Relaxed structures: Mg3ZnO4

A uniaxial stress strained Mg3ZnO4 along [100]. Positive strain is tensile. Indices refer to the conventional cell of the ordered crystal (Cmmm). On the cubic axes of the simpler crystal in which Mg and Zn aren't told apart, [100] is of the type <110>. The atoms and the rest of the lattice relaxed, so that the only stress is the imposed one.

Mg3ZnO4 (Cmmm), +0.5% uniaxial strain along [100], relaxed in PBE (VASP):
{"group": "Cmmm", "cell": {"a": 6.065, "b": 8.52, "c": 3.023}, "sites": [["Mg", "2b", 0, 0.5, 0], ["Mg", "4f", 0.25, 0.25, 0.5], ["O", "4h", 0.2436, 0.5, 0.5], ["O", "4i", 0, 0.2529, 0], ["Zn", "2a", 0, 0, 0]]}

Mg3ZnO4 (Cmmm), +1% uniaxial strain along [100], relaxed in PBE (VASP):
{"group": "Cmmm", "cell": {"a": 6.095, "b": 8.501, "c": 3.023}, "sites": [["Mg", "2b", 0, 0.5, 0], ["Mg", "4f", 0.25, 0.25, 0.5], ["O", "4h", 0.2432, 0.5, 0.5], ["O", "4i", 0, 0.2526, 0], ["Zn", "2a", 0, 0, 0]]}

Mg3ZnO4 (Cmmm), +1.5% uniaxial strain along [100], relaxed in PBE (VASP):
{"group": "Cmmm", "cell": {"a": 6.126, "b": 8.482, "c": 3.023}, "sites": [["Mg", "2b", 0, 0.5, 0], ["Mg", "4f", 0.25, 0.25, 0.5], ["O", "4h", 0.2428, 0.5, 0.5], ["O", "4i", 0, 0.2522, 0], ["Zn", "2a", 0, 0, 0]]}

Mg3ZnO4 (Cmmm), +1.5% uniaxial strain along [100], other dimensions held, relaxed in PBE (VASP):
{"group": "Cmmm", "cell": {"a": 6.126, "b": 8.539, "c": 3.023}, "sites": [["Mg", "2b", 0, 0.5, 0], ["Mg", "4f", 0.25, 0.25, 0.5], ["O", "4h", 0.2433, 0.5, 0.5], ["O", "4i", 0, 0.2526, 0], ["Zn", "2a", 0, 0, 0]]}
